Crystal record: CdHg4ZnTe6 (Cm)

CdHg4ZnTe6 was derived from CdHg4ZnS6 (Cm; itself made from HgS by substitution) by replacing S by Te.

The geometry is from PBEsol (420 eV cutoff) under symmetry constraints. Single-point runs followed with the hybrid HSE03. Values from the machine-learned potential PET-OMat-S follow a separate relaxation.

Computing times, on virtual CPUs of a shared Intel Xeon (Granite Rapids) server
Method | k-points | One run
PBEsol | 4×4×4 | 4.1 min on 2 CPUs
r2SCAN | 4×4×4 | 2.9 min on 2 CPUs
HSE03 | 2×2×2 | 4.1 min on 4 CPUs
PET-OMat-S | n/a | under 1 s on 1 CPU
One run is the wall time to compute the 12-atom cell from scratch, at fixed geometry with those k-points, plus any analysis of its bands, orbitals and charges, which differs between methods.

Spin-orbit coupling is left out of the properties listed below, though the crystal holds Hg and Te.

The crystal is monoclinic (Cm). Its primitive cell in fractional coordinates:
a, b, c = 7.87, 7.87, 7.879 Å; α, β, γ = 99.56°, 99.56°, 119.97°
Te 0.5557 0.872 0.6202
Te 0.1914 0.1914 0.6199
Te 0.3775 0.0417 0.1231
Te 0.872 0.5557 0.6202
Te 0.0417 0.3775 0.1231
Te 0.7115 0.7115 0.1449
Zn 0.8342 0.8342 0.5012
Cd 0.3338 0.3338 0.998
Hg 0.6702 0.9952 0.9983
Hg 0.5007 0.1661 0.5014
Hg 0.9952 0.6702 0.9983
Hg 0.1661 0.5007 0.5014

Zn has 4 Te at 2.65 Å; Cd has 4 Te at 2.79 to 2.81 Å; Hg has 4 Te at 2.80 to 2.83 Å.

Property | Method and value
Band gap (eV) | PBEsol gives 0.00, HSE03 gives 0.43
Formation energy (eV/atom) | PBEsol gives −0.223, PET-OMat-S gives −0.255
Volume per atom (Å³) | PBEsol gives 33.23, PET-OMat-S gives 35.51
Bulk modulus (GPa) | PBEsol gives 43, PET-OMat-S gives 34
Highest TO phonon at Γ (cm⁻¹) | PBEsol gives 167, PET-OMat-S gives 152

It has no band gap in PBEsol. The force field Stillinger-Weber disagrees on the highest TO phonon at Γ, giving 248 cm⁻¹.

At 0 K, PBEsol finds no imaginary vibration at the zone centre.